Relaxed structures: SnCl2

One point defect at a time was put into SnCl2: Cl vacancy (site 2 of 3); Sn vacancy (5-fold site); Sn interstitial. The perfect cell has 27 atoms. Its lattice was held, and the atoms relaxed.

A neutral Cl vacancy (site 2 of 3) in SnCl2 (C2/m), 27-atom cell, spin-polarized, relaxed in r2SCAN+rVV10:
26
Lattice="-6.136 -6.2502 0.0511 -6.136 6.2502 0.0511 0.1861 0 -9.5199" pbc="T T T"
Cl -3.901 -3.769 -9.259
Cl -3.901 3.769 -9.259
Sn -11.842 0 -9.125
Cl -4.307 0 -8.986
Cl -1.044 0 -6.841
Cl -6.822 -2.614 -6.722
Sn -2.791 -2.121 -6.651
Sn -2.791 2.121 -6.651
Cl -6.822 2.614 -6.722
Sn -8.13 0 -5.476
Cl -10.171 -1.766 -5.332
Cl -4.683 0 -5.275
Cl -10.171 1.766 -5.332
Cl -1.966 -1.861 -4.128
Cl -1.966 1.861 -4.128
Sn -3.555 0 -2.979
Cl -5.41 -2.376 -2.701
Sn -9.505 -2.041 -2.661
Sn -9.505 2.041 -2.661
Cl -5.41 2.376 -2.701
Cl -11.276 0 -2.458
Cl -7.963 0 -1.049
Cl -7.628 -4.537 -0.542
Cl -7.628 4.537 -0.542
Sn -6.192 -2.129 -0.025
Sn -6.192 2.129 -0.025

A neutral Cl vacancy (site 2 of 3) in SnCl2 (C2/m), 27-atom cell, spin-polarized, relaxed in rVV10:
26
Lattice="-6.1931 -6.2923 0.0718 -6.1931 6.2923 0.0718 0.2192 0 -9.6074" pbc="T T T"
Sn -11.974 0 -9.29
Cl -3.986 -3.908 -9.151
Cl -3.986 3.908 -9.151
Cl -4.295 0 -8.965
Cl -0.957 0 -6.906
Cl -6.833 -2.515 -6.783
Cl -6.833 2.515 -6.783
Sn -2.814 -2.117 -6.726
Sn -2.814 2.117 -6.726
Sn -8.095 0 -5.627
Cl -10.259 -1.796 -5.37
Cl -10.259 1.796 -5.37
Cl -4.609 0 -5.349
Cl -1.889 -1.958 -4.147
Cl -1.889 1.958 -4.147
Sn -3.464 0 -2.908
Cl -5.392 -2.274 -2.695
Sn -9.562 -2.081 -2.733
Sn -9.562 2.081 -2.733
Cl -5.392 2.274 -2.695
Cl -11.43 0 -2.5
Cl -8.064 0 -0.941
Cl -7.873 -4.469 -0.57
Cl -7.873 4.469 -0.57
Sn -6.29 -2.141 0.029
Sn -6.29 2.141 0.029

A neutral Sn vacancy (5-fold site) in SnCl2 (C2/m), 27-atom cell, relaxed in r2SCAN+rVV10:
26
Lattice="-6.136 -6.2502 0.0511 -6.136 6.2502 0.0511 0.1861 0 -9.5199" pbc="T T T"
Sn -6.119 2.12 -9.395
Sn -11.616 0.225 -9.006
Cl -4.146 3.502 -9.004
Cl -4.783 0.075 -8.929
Cl -4.509 -3.431 -8.834
Cl -7.216 -2.037 -7.095
Cl -6.727 2.272 -7.025
Cl -0.496 0.159 -6.826
Sn -2.693 -2.059 -6.575
Sn -2.685 2.187 -6.523
Cl -10.025 2.127 -5.47
Cl -4.319 3.97 -5.259
Cl -4.39 -0.077 -5.237
Cl -7.749 -4.095 -4.11
Cl -7.709 4.442 -4.149
Cl -7.797 -0.342 -3.956
Sn -9.345 -2.082 -2.957
Sn -9.127 1.847 -3.024
Sn -3.364 -0.266 -2.905
Cl -4.963 -2.27 -2.614
Cl -11.074 0.147 -2.638
Cl -5.706 1.925 -2.238
Cl -1.592 1.506 -0.431
Cl -7.581 4.18 -0.363
Cl -8.277 0.697 -0.19
Sn -6.762 -2.122 -0.102

A neutral Sn vacancy (5-fold site) in SnCl2 (C2/m), 27-atom cell, relaxed in rVV10:
26
Lattice="-6.1931 -6.2923 0.0718 -6.1931 6.2923 0.0718 0.2192 0 -9.6074" pbc="T T T"
Sn -6.107 2.132 -9.462
Sn -11.714 0.179 -9.083
Cl -4.119 3.598 -9.07
Cl -4.674 0.09 -9.022
Cl -4.422 -3.499 -8.921
Cl -7.175 -2.038 -7.098
Cl -6.738 2.241 -7.073
Cl -0.6 0.099 -6.886
Sn -2.748 -2.092 -6.644
Sn -2.667 2.219 -6.582
Cl -4.012 -4.195 -5.554
Cl -4.405 -0.07 -5.346
Cl -4.386 4.019 -5.282
Cl -7.821 -4.184 -4.055
Cl -7.774 4.408 -4.111
Cl -7.854 -0.295 -3.958
Sn -9.264 1.917 -3.014
Sn -9.437 -2.07 -2.932
Sn -3.351 -0.192 -2.931
Cl -5.056 -2.241 -2.612
Cl -11.247 0.113 -2.499
Cl -5.704 1.98 -2.265
Cl -1.647 1.537 -0.48
Cl -7.671 4.214 -0.353
Cl -8.309 0.648 -0.214
Sn -6.754 -2.126 -0.089

A neutral Sn interstitial in SnCl2 (C2/m), 27-atom cell, relaxed in r2SCAN+rVV10:
28
Lattice="-6.136 -6.2502 0.0511 -6.136 6.2502 0.0511 0.1861 0 -9.5199" pbc="T T T"
Cl -9.457 -2.083 -8.941
Cl -4.308 0.542 -8.906
Cl -10.444 1.542 -8.855
Sn -4.848 -2.083 -8.446
Cl -0.647 0.255 -6.881
Cl -6.783 1.829 -6.83
Sn -2.654 2.149 -6.653
Sn -8.79 -0.065 -6.602
Cl -6.91 -2.083 -6.547
Sn -2.419 -2.083 -6.439
Cl -4.411 4.167 -5.595
Cl -4.072 -4.032 -5.388
Cl -4.072 -0.135 -5.388
Cl -8.014 -4.033 -4.03
Cl -8.014 -0.134 -4.03
Cl -7.675 4.167 -3.821
Sn -9.665 -2.083 -2.978
Cl -5.177 -2.083 -2.872
Sn -3.296 -0.065 -2.816
Sn -9.432 2.148 -2.765
Cl -5.303 1.829 -2.588
Cl -11.439 0.254 -2.537
Sn -7.236 -2.083 -0.972
Cl -1.642 1.542 -0.563
Cl -2.631 -2.083 -0.477
Cl -7.778 0.541 -0.512
Sn -6.136 2.402 0.051
Sn -6.136 5.932 0.051

A neutral Sn interstitial in SnCl2 (C2/m), 27-atom cell, relaxed in rVV10:
28
Lattice="-6.1931 -6.2923 0.0718 -6.1931 6.2923 0.0718 0.2192 0 -9.6074" pbc="T T T"
Cl -9.573 -2.097 -9.007
Cl -4.298 0.56 -8.947
Cl -10.491 1.538 -8.875
Sn -4.895 -2.097 -8.463
Cl -0.631 0.159 -6.94
Cl -6.825 1.938 -6.868
Sn -8.864 -0.027 -6.656
Sn -2.671 2.124 -6.727
Cl -6.922 -2.097 -6.571
Sn -2.415 -2.097 -6.448
Cl -4.439 4.195 -5.707
Cl -4.152 -4.124 -5.431
Cl -4.152 -0.071 -5.431
Cl -8.015 -4.125 -4.033
Cl -8.015 -0.07 -4.033
Cl -7.728 4.195 -3.756
Sn -9.75 -2.097 -3.015
Cl -5.245 -2.097 -2.893
Sn -3.303 -0.027 -2.808
Sn -9.497 2.124 -2.737
Cl -5.342 1.938 -2.596
Cl -11.535 0.159 -2.524
Sn -7.271 -2.097 -1
Cl -1.676 1.538 -0.589
Cl -2.594 -2.097 -0.456
Cl -7.869 0.56 -0.518
Sn -6.193 2.467 0.072
Sn -6.193 5.923 0.072
